Sr3ScPt4 (P4/mmm)

This crystal was built from Ca3ScPt4 (P4/mmm) by replacing Ca by Sr.

Method
Structure relaxed by PBEsol in our DFT code. Relaxed separately: the hybrid HSE06 (our DFT code) and the machine-learned potential SevenNet-0.

Computing times, on virtual CPUs of a shared AMD EPYC server
Method | k-points | One run
PBEsol (our DFT code) | 12×12×3 | 52 s on 1 CPU
r2SCAN (our DFT code) | 12×12×3 | 56 s on 1 CPU
mBEEF (VASP) | 12×12×3 | not given
HSE06 (our DFT code) | 10×10×3 | 70 s on 8 CPUs
HSE03 (our DFT code) | 10×10×3 | 50 s on 8 CPUs
SevenNet-0 | n/a | under 1 s on 1 CPU
One run is the wall time to compute the 8-atom cell from scratch, at fixed geometry with those k-points, plus any analysis of its bands, orbitals and charges, which differs between methods.

PBEsol: This metal's phonons change too much with the k-mesh or smearing to give. HSE06 tends to make a metal's bands too wide and its moments too large, so a GGA is often nearer to measurement. The density of states is a broadened average over interpolated bands, and can be 20% or more from the value at the Fermi level itself.

Structure
The crystal is tetragonal (P4/mmm). Its primitive cell in extended XYZ format, in Å:
8
Lattice="3.4569 0 0 0 3.4569 0 0 0 14.6324" pbc="T T T"
Sr 0 0 0
Sr 0 0 3.752
Sr 0 0 10.88
Sc 0 0 7.316
Pt 1.728 1.728 1.901
Pt 1.728 1.728 12.731
Pt 1.728 1.728 5.898
Pt 1.728 1.728 8.735

Properties
Property | Method and value
Formation energy (eV/atom) | PBEsol gives −0.771, HSE06 gives −0.890, SevenNet-0 gives −0.846
Volume per atom (Å³) | PBEsol gives 21.86, HSE06 gives 22.80, SevenNet-0 gives 23.49
Bulk modulus (GPa) | PBEsol gives 76, SevenNet-0 gives 58
Density of states at E_F (states/eV per atom) | PBEsol gives 0.43, HSE06 gives 0.31
Shear modulus (GPa) | PBEsol gives 31, SevenNet-0 gives 16
Debye temperature from elasticity (K) | PBEsol gives 207, SevenNet-0 gives 151

It has no band gap in PBEsol. It has none in HSE06 or HSE03 either. With 16×16×4 k-points in place of 12×12×3, PBEsol gives a density of states at E_F of 0.39 states/eV per atom.

Stability
At 0 K, PBEsol finds no imaginary vibration at the zone centre, though SevenNet-0 finds it unstable, with imaginary vibration in a supercell of 32 atoms (down to 33i cm⁻¹).